Computed properties of Pb3Ge5 (P3m1)

Pb3Ge5 was derived from Sn3Ge5 (P3m1; itself made from Ge by substitution) by replacing Sn by Pb.

We optimised the atoms and lattice with plane-wave PBE in GPAW, keeping the symmetry. For comparison we relaxed it with the machine-learned potential SevenNet-l3i5 and r2SCAN (VASP).

Computing times, on virtual CPUs of a shared server
Method | k-points | One run
PBE (GPAW) | 10×10×3 | 3.5 min on 2 CPUs
r2SCAN (VASP) | 10×10×3 | not given
SevenNet-l3i5 | n/a | under 1 s on 1 CPU
One run is the wall time to compute the 8-atom cell from scratch, at fixed geometry with those k-points, plus any analysis of its bands, orbitals and charges, which differs between methods.

An atom moved by 0.8 Å as the cell relaxed, so its bonds may not be those that it was built with. The cell's proportions changed by 32% as it relaxed. A machine-learned potential finds that this structure, once disturbed, distorts and gains at least 57 meV per atom. The density of states is a broadened average over interpolated bands, and can be 20% or more from the value at the Fermi level itself.

The crystal is trigonal (P3m1). Its primitive cell in POSCAR format:
Pb3Ge5
1.0
3.9582 0 0
-1.9791 3.4279 0
0 0 17.4087
Ge Pb
5 3
Direct
0 0 0.3861
0 0 0.1354
0.3333 0.6667 0.3345
0.6667 0.3333 0.6356
0.3333 0.6667 0.1901
0 0 0.5455
0 0 0.9718
0.6667 0.3333 0.8009

Property | PBE | SevenNet-l3i5 | r2SCAN
Formation energy (eV/atom) | 0.212 | 0.144 | 0.232
Volume per atom (Å³) | 29.53 | 29.98 | 28.69
Bulk modulus (GPa) | n/a | 48 | n/a
Density of states at E_F (states/eV per atom) | 0.34 | n/a | 0.29

It has no band gap in PBE, and the states at the Fermi level are mainly Pb p and Ge p.

At 0 K, SevenNet-l3i5 finds a vibration that is very soft or unstable. In PBE it is unstable against its elements.